Relaxed structures: YNi4GaAl2

One point defect at a time was put into YNi4GaAl2: Ga-on-Ni antisite (13-fold site); Al-on-Y antisite. The perfect cell has 32 atoms. Its lattice was held, and the atoms relaxed.

A neutral Ga-on-Ni antisite (13-fold site) in YNi4GaAl2 (R-3m), 32-atom cell, relaxed in r2SCAN:
{"group": "R3m", "cell": {"a": 8.046, "c": 24.505}, "sites": [["Al", "3a", 0, 0, 0.2438], ["Al", "3a", 0, 0, 0.7627], ["Al", "9b", 0.001, 0.5005, 0.24], ["Al", "9b", 0.1736, 0.3473, 0.0889], ["Ga", "3a", 0, 0, 0.1246], ["Ga", "3a", 0, 0, 0.4975], ["Ga", "9b", 0.0107, 0.5054, 0.5031], ["Ni", "3a", 0, 0, 0.4012], ["Ni", "3a", 0, 0, 0.5929], ["Ni", "3a", 0, 0, 0.8709], ["Ni", "9b", 0.0006, 0.5003, 0.1331], ["Ni", "9b", 0.167, 0.334, 0.1988], ["Ni", "9b", 0.1671, 0.3343, 0.93], ["Ni", "9b", 0.1675, 0.3351, 0.7422], ["Y", "3a", 0, 0, 0.9993], ["Y", "9b", 0.1713, 0.3426, 0.3329]]}

A neutral Ga-on-Ni antisite (13-fold site) in YNi4GaAl2 (R-3m), 32-atom cell, relaxed in PBEsol:
{"group": "R3m", "cell": {"a": 8.036, "c": 24.212}, "sites": [["Al", "3a", 0, 0, 0.2368], ["Al", "3a", 0, 0, 0.753], ["Al", "9b", 0.015, 0.5075, 0.2461], ["Al", "9b", 0.167, 0.334, 0.0929], ["Ga", "3a", 0, 0, 0.5053], ["Ga", "3a", 0, 0, 0.8746], ["Ga", "9b", 0.1723, 0.3446, 0.8293], ["Ni", "3a", 0, 0, 0.1268], ["Ni", "3a", 0, 0, 0.4082], ["Ni", "3a", 0, 0, 0.6045], ["Ni", "9b", 0.0007, 0.5003, 0.401], ["Ni", "9b", 0.0012, 0.5006, 0.1344], ["Ni", "9b", 0.0014, 0.5007, 0.5917], ["Ni", "9b", 0.1668, 0.3335, 0.201], ["Y", "3a", 0, 0, 0.0002], ["Y", "9b", 0.0166, 0.5083, 0.0004]]}

A neutral Al-on-Y antisite in YNi4GaAl2 (R-3m), 32-atom cell, relaxed in r2SCAN:
{"group": "R-3m", "cell": {"a": 8.046, "c": 24.505}, "sites": [["Al", "3a", 0, 0, 0], ["Al", "6c", 0, 0, 0.2422], ["Al", "18h", 0.0004, 0.5002, 0.2386], ["Ga", "3b", 0, 0, 0.5], ["Ga", "9d", 0, 0.5, 0.5], ["Ni", "6c", 0, 0, 0.1353], ["Ni", "6c", 0, 0, 0.4058], ["Ni", "18h", 0.0016, 0.5008, 0.8687], ["Ni", "18h", 0.0123, 0.5061, 0.5967], ["Y", "9e", 0, 0.5, 0]]}

A neutral Al-on-Y antisite in YNi4GaAl2 (R-3m), 32-atom cell, relaxed in PBEsol:
{"group": "R-3m", "cell": {"a": 8.036, "c": 24.212}, "sites": [["Al", "3a", 0, 0, 0], ["Al", "6c", 0, 0, 0.2428], ["Al", "18h", 0.0002, 0.5001, 0.2396], ["Ga", "3b", 0, 0, 0.5], ["Ga", "9d", 0, 0.5, 0.5], ["Ni", "6c", 0, 0, 0.1343], ["Ni", "6c", 0, 0, 0.4046], ["Ni", "18h", 0.0016, 0.5008, 0.8692], ["Ni", "18h", 0.0119, 0.506, 0.5982], ["Y", "9e", 0, 0.5, 0]]}
